Relaxed structures: CdMnCl4

In a sheet of CdMnCl4, a fraction x of the Cl atoms was replaced by Br. Every composition used one cell of 6 atoms with 4 of these sites, and the atoms and the in-plane lattice relaxed.

A sheet of CdMnBrCl3, spin-polarized, relaxed in PBEsol (VASP):
6
Lattice="6.5599 0 0 0 3.7499 0 0 0 15.886" pbc="T T F"
Br 2.114 0 6.37
Cl 5.557 1.875 6.61
Mn 6.541 0 7.988
Cd 3.283 1.875 7.965
Cl 1.017 1.875 9.341
Cl 4.448 0 9.385

A sheet of CdMnBr2Cl2, spin-polarized, relaxed in PBEsol (VASP):
6
Lattice="6.64 0 0 0 3.778 0 0 0 15.9275" pbc="T T F"
Br 2.15 0 6.372
Cl 5.622 1.889 6.619
Mn 0 0 7.964
Cd 3.32 1.889 7.964
Cl 1.018 1.889 9.309
Br 4.49 0 9.556

A sheet of CdMnBr3Cl, spin-polarized, relaxed in PBEsol (VASP):
6
Lattice="6.7029 0 0 0 3.8285 0 0 0 15.969" pbc="T T F"
Br 2.164 0 6.384
Cl 5.68 1.914 6.626
Mn 6.686 0 7.939
Cd 3.347 1.914 7.961
Br 4.539 0 9.519
Br 1.044 1.914 9.479

A sheet of CdMnBr4, spin-polarized, relaxed in PBEsol (VASP):
6
Lattice="6.757 0 0 0 3.8798 0 0 0 16.0105" pbc="T T F"
Br 2.174 0 6.461
Br 5.704 1.94 6.496
Mn 0 0 8.005
Cd 3.378 1.94 8.005
Br 4.583 0 9.55
Br 1.053 1.94 9.514
